Relaxed structures: Ti5NbRu6

One point defect at a time was put into Ti5NbRu6: Ti vacancy (site 2 of 3); Ti-on-Ru antisite (next to 1 Nb and 7 Ti); N interstitial. The perfect cell has 24 atoms. Its lattice was held, and the atoms relaxed.

Ti5NbRu6 (Immm), relaxed in r2SCAN+D3(BJ):
{"group": "Immm", "cell": {"a": 4.339, "b": 6.136, "c": 13.01}, "sites": [["Nb", "2d", 0, 0.5, 0], ["Ru", "4h", 0, 0.2528, 0.5], ["Ru", "8l", 0, 0.2487, 0.1674], ["Ti", "2a", 0, 0, 0], ["Ti", "4i", 0, 0, 0.3317], ["Ti", "4j", 0, 0.5, 0.3329]]}

A neutral Ti vacancy (site 2 of 3) in Ti5NbRu6 (Immm), 24-atom cell, relaxed in r2SCAN:
23
Lattice="-2.1798 -3.0828 6.5373 2.1798 3.0828 6.5373 -4.3595 6.1655 0" pbc="T T T"
Ti 0 0 0.016
Ru 0.002 1.532 2.175
Ti -2.18 3.083 2.218
Ru -4.362 4.634 2.175
Ti 0 0 4.328
Ru -2.148 1.562 4.353
Ti -4.372 3.022 4.357
Ti 0.012 3.143 4.357
Ru -2.212 4.603 4.353
Nb -2.25 0.008 6.476
Ru 0.004 1.54 6.544
Ti -2.18 3.083 6.534
Ru -4.363 4.625 6.544
Nb -2.109 6.158 6.476
Ru -4.364 1.58 6.567
Ru 0.005 4.585 6.567
Ti 0 0 8.721
Ru -2.175 1.522 8.697
Ru -2.184 4.643 8.697
Ti -4.29 3.079 8.775
Ti -0.069 3.087 8.775
Ru 0.032 1.52 10.887
Ru -4.392 4.645 10.887

A neutral Ti vacancy (site 2 of 3) in Ti5NbRu6 (Immm), 24-atom cell, relaxed in PBEsol:
23
Lattice="-2.1656 -3.0632 6.4933 2.1656 3.0632 6.4933 -4.3313 6.1264 0" pbc="T T T"
Ti 0 0 0.011
Ru 0.002 1.522 2.162
Ti -2.166 3.063 2.199
Ru -4.333 4.605 2.162
Ti 0 0 4.301
Ru -2.142 1.549 4.322
Ti -4.341 3.004 4.327
Ti 0.01 3.123 4.327
Ru -2.189 4.577 4.322
Nb -2.231 0.008 6.436
Nb -2.1 6.119 6.436
Ru 0.003 1.533 6.5
Ru -4.335 1.567 6.515
Ti -2.166 3.063 6.49
Ru -4.335 4.593 6.5
Ru 0.004 4.559 6.515
Ru -2.162 1.519 8.649
Ru -2.17 4.607 8.649
Ti 0 0 8.666
Ti -4.266 3.06 8.715
Ti -0.065 3.067 8.715
Ru 0.023 1.514 10.812
Ru -4.355 4.612 10.812

A neutral Ti vacancy (site 2 of 3) in Ti5NbRu6 (Immm), 24-atom cell, relaxed in r2SCAN+D3(BJ):
23
Lattice="-2.1695 -3.0678 6.505 2.1695 3.0678 6.505 -4.339 6.1355 0" pbc="T T T"
Ti 0 0 0.015
Ru 0.002 1.524 2.165
Ti -2.17 3.068 2.206
Ru -4.341 4.611 2.165
Ti 0 0 4.307
Ru -2.142 1.553 4.33
Ti -4.351 3.006 4.335
Ti 0.012 3.13 4.335
Ru -2.197 4.582 4.33
Nb -2.24 0.008 6.443
Nb -2.099 6.128 6.443
Ru 0.003 1.534 6.511
Ru -4.343 1.572 6.532
Ti -2.17 3.068 6.502
Ru -4.342 4.602 6.511
Ru 0.004 4.564 6.532
Ti 0 0 8.679
Ru -2.165 1.518 8.659
Ti -4.27 3.064 8.733
Ti -0.069 3.072 8.733
Ru -2.174 4.617 8.659
Ru 0.028 1.514 10.832
Ru -4.367 4.621 10.832

A neutral Ti-on-Ru antisite (next to 1 Nb and 7 Ti) in Ti5NbRu6 (Immm), 24-atom cell, relaxed in r2SCAN:
24
Lattice="-2.1798 -3.0828 6.5373 2.1798 3.0828 6.5373 -4.3595 6.1655 0" pbc="T T T"
Ti -0.002 1.548 2.17
Ti -2.209 3.097 2.201
Ru -4.363 4.63 2.188
Ru -2.181 4.618 4.349
Ti -4.358 6.149 4.346
Ru -2.186 1.546 4.359
Ti -4.355 3.077 4.361
Ti -0.007 3.1 4.367
Nb -2.183 -0.001 6.545
Ru -4.362 1.554 6.54
Ru 0.003 1.553 6.537
Ti -2.182 3.081 6.529
Ru -4.347 4.605 6.531
Ru -0.012 4.605 6.529
Nb -2.178 6.161 6.534
Ru -2.177 1.558 8.729
Ti -4.329 3.076 8.717
Ti -0.027 3.079 8.717
Ru -2.18 4.619 8.725
Ti -4.334 6.175 8.741
Ru 0.001 1.533 10.892
Ti -2.179 3.088 10.878
Ru -4.352 4.63 10.891
Ti -4.355 6.154 13.059

A neutral Ti-on-Ru antisite (next to 1 Nb and 7 Ti) in Ti5NbRu6 (Immm), 24-atom cell, relaxed in PBEsol:
24
Lattice="-2.1656 -3.0632 6.4933 2.1656 3.0632 6.4933 -4.3313 6.1264 0" pbc="T T T"
Ti -0.002 1.537 2.158
Ti -2.192 3.076 2.184
Ru -4.335 4.6 2.174
Ru -2.172 1.536 4.33
Ti -4.327 3.057 4.33
Ti -0.006 3.078 4.333
Ru -2.167 4.588 4.317
Ti -4.33 6.112 4.316
Nb -2.169 -0.002 6.503
Ru -4.333 1.546 6.498
Ru 0.002 1.545 6.493
Ti -2.168 3.062 6.485
Ru -4.319 4.574 6.485
Ru -0.012 4.573 6.484
Nb -2.164 6.122 6.49
Ru -2.162 1.551 8.671
Ti -4.305 3.058 8.66
Ti -0.023 3.061 8.659
Ru -2.165 4.589 8.667
Ti -4.309 6.134 8.679
Ru 0.001 1.522 10.817
Ti -2.165 3.068 10.807
Ru -4.323 4.604 10.818
Ti -4.327 6.117 12.974

A neutral Ti-on-Ru antisite (next to 1 Nb and 7 Ti) in Ti5NbRu6 (Immm), 24-atom cell, relaxed in r2SCAN+D3(BJ):
24
Lattice="-2.1695 -3.0678 6.505 2.1695 3.0678 6.505 -4.339 6.1355 0" pbc="T T T"
Ti -0.002 1.541 2.16
Ti -2.198 3.081 2.189
Ru -4.343 4.609 2.178
Ru -2.175 1.538 4.337
Ti -4.335 3.062 4.339
Ti -0.007 3.084 4.344
Ru -2.171 4.595 4.326
Ti -4.338 6.12 4.324
Nb -2.173 -0.002 6.513
Ru -4.341 1.548 6.508
Ru 0.003 1.546 6.505
Ti -2.172 3.065 6.497
Ru -4.327 4.582 6.498
Ru -0.012 4.581 6.496
Nb -2.168 6.131 6.502
Ru -2.166 1.551 8.687
Ti -4.31 3.062 8.675
Ti -0.025 3.066 8.674
Ru -2.169 4.596 8.683
Ti -4.315 6.143 8.697
Ru 0.001 1.525 10.837
Ti -2.168 3.072 10.825
Ru -4.332 4.609 10.836
Ti -4.335 6.125 12.995

A neutral N interstitial in Ti5NbRu6 (Immm), 24-atom cell, relaxed in r2SCAN:
25
Lattice="-2.1798 -3.0828 6.5373 2.1798 3.0828 6.5373 -4.3595 6.1655 0" pbc="T T T"
Ru 0.055 1.469 2.14
Ti -2.076 3.094 2.101
Ru -4.328 4.573 2.116
Ru -2.134 1.496 4.297
Ti -4.312 3.05 4.259
Ti 0.046 2.992 4.35
Ru -2.132 4.545 4.322
Ti -4.322 6.102 4.29
Ru -4.592 1.521 6.226
Nb -2.165 -0.01 6.537
Ru 0.055 1.485 6.516
Ti -2.189 2.943 6.547
Ru -4.328 4.548 6.492
Ru 0.02 4.543 6.484
Nb -2.177 6.057 6.482
N -3.256 1.493 7.614
Ti -4.289 2.962 8.635
Ti 0.086 3.06 8.691
Ru -2.103 4.559 8.689
Ti -4.288 6.06 8.712
Ru -1.852 1.48 8.938
Ti -2.13 3.029 10.839
Ru -4.381 4.548 10.771
Ru 0.114 1.488 10.914
Ti -4.353 6.147 13.008

A neutral N interstitial in Ti5NbRu6 (Immm), 24-atom cell, relaxed in PBEsol:
25
Lattice="-2.1656 -3.0632 6.4933 2.1656 3.0632 6.4933 -4.3313 6.1264 0" pbc="T T T"
Ru 0.057 1.458 2.128
Ti -2.063 3.075 2.084
Ru -4.301 4.545 2.102
Ti -4.282 3.034 4.225
Ru -2.121 1.488 4.266
Ti 0.045 2.969 4.321
Ru -2.118 4.515 4.293
Ti -4.295 6.063 4.265
Ru -4.564 1.516 6.183
Ru -4.303 4.517 6.447
Ru 0.019 4.511 6.439
Nb -2.164 6.016 6.44
Nb -2.153 -0.007 6.495
Ru 0.056 1.477 6.473
Ti -2.175 2.924 6.503
N -3.234 1.485 7.562
Ti -4.261 2.941 8.577
Ti 0.087 3.044 8.632
Ru -2.088 4.529 8.633
Ti -4.257 6.017 8.649
Ru -1.837 1.47 8.879
Ru -4.35 4.52 10.7
Ru 0.111 1.478 10.838
Ti -2.117 3.009 10.769
Ti -4.329 6.112 12.923

A neutral N interstitial in Ti5NbRu6 (Immm), 24-atom cell, relaxed in r2SCAN+D3(BJ):
25
Lattice="-2.1695 -3.0678 6.505 2.1695 3.0678 6.505 -4.339 6.1355 0" pbc="T T T"
Ru 0.055 1.462 2.13
Ti -2.068 3.078 2.091
Ru -4.308 4.551 2.106
Ti -4.291 3.036 4.237
Ru -2.124 1.489 4.275
Ti 0.045 2.977 4.328
Ru -2.122 4.523 4.3
Ti -4.301 6.072 4.27
Ru -4.571 1.514 6.194
Nb -2.155 -0.011 6.504
Ru 0.054 1.479 6.483
Ti -2.177 2.931 6.514
Ru -4.308 4.524 6.46
Ru 0.02 4.52 6.451
Nb -2.167 6.028 6.451
N -3.241 1.487 7.577
Ti -4.27 2.949 8.593
Ti 0.086 3.045 8.648
Ru -2.093 4.535 8.647
Ti -4.266 6.03 8.668
Ru -1.841 1.472 8.895
Ru -4.36 4.527 10.717
Ti -2.12 3.014 10.786
Ru 0.114 1.48 10.86
Ti -4.334 6.117 12.945
